Relaxed structures: Ca2Pt2Al

Superlattices of Ca2Pt2Al and Ca2Pt2Cd were built with (010) interfaces. Each has n planes of Al and then n of Cd, and n was varied. Indices refer to the conventional cell of the ordered crystal (Immm). Each stands free: its atoms and lattice relaxed, so the two kinds of layer share one in-plane lattice. The two pure crystals are given unstrained, in the same structure.

Ca4Pt4AlCd (Pmmm), 1 + 1 superlattice, relaxed in r2SCAN (VASP):
{"group": "Pmmm", "cell": {"a": 4.293, "b": 5.793, "c": 8.804}, "sites": [["Al", "1g", 0, 0.5, 0.5], ["Ca", "2q", 0, 0, 0.303], ["Ca", "2t", 0.5, 0.5, 0.1992], ["Cd", "1b", 0.5, 0, 0], ["Pt", "2m", 0, 0.2755, 0], ["Pt", "2p", 0.5, 0.2486, 0.5]]}

Ca4Pt4AlCd (Pmmm), 1 + 1 superlattice, relaxed in PBEsol (VASP):
{"group": "Pmmm", "cell": {"a": 4.287, "b": 5.724, "c": 8.702}, "sites": [["Al", "1g", 0, 0.5, 0.5], ["Ca", "2q", 0, 0, 0.3019], ["Ca", "2t", 0.5, 0.5, 0.1994], ["Cd", "1b", 0.5, 0, 0], ["Pt", "2m", 0, 0.2743, 0], ["Pt", "2p", 0.5, 0.2464, 0.5]]}

Ca4Pt4AlCd (Pmmn), 2 + 2 superlattice, relaxed in PBEsol (VASP):
{"group": "Pmmn", "origin": 2, "cell": {"a": 4.226, "b": 8.729, "c": 11.578}, "sites": [["Al", "2b", 0.25, 0.75, 0.3739], ["Ca", "4e", 0.25, 0.5471, 0.127], ["Ca", "4e", 0.25, 0.5534, 0.6228], ["Cd", "2b", 0.25, 0.75, 0.8762], ["Pt", "2a", 0.25, 0.25, 0.2712], ["Pt", "2a", 0.25, 0.25, 0.503], ["Pt", "2a", 0.25, 0.25, 0.7476], ["Pt", "2a", 0.25, 0.25, 0.9777]]}

Ca2Pt2Cd (Immm), relaxed in r2SCAN (VASP):
{"group": "Immm", "cell": {"a": 4.451, "b": 5.896, "c": 8.53}, "sites": [["Ca", "4i", 0, 0, 0.2985], ["Cd", "2b", 0, 0.5, 0.5], ["Pt", "4g", 0, 0.2755, 0]]}

Ca2Pt2Cd (Immm), relaxed in PBEsol (VASP):
{"group": "Immm", "cell": {"a": 4.441, "b": 5.807, "c": 8.451}, "sites": [["Ca", "4i", 0, 0, 0.2987], ["Cd", "2b", 0, 0.5, 0.5], ["Pt", "4g", 0, 0.2738, 0]]}
